Relaxed structures: InCuO

In InCuO, every In atom was replaced by Ag, Au, Hg or Tl. Each began in the structure of InCuO, and the atoms and the lattice relaxed within its symmetry.

HgCuO (Cmme), held on the lattice of InCuO, relaxed in PBEsol (VASP):
{"group": "Cmme", "cell": {"a": 5.946, "b": 8.51, "c": 4.036}, "sites": [["Cu", "4f", 0.25, 0.25, 0.5], ["Hg", "4c", 0, 0, 0], ["O", "4g", 0, 0.25, 0.7555]]}
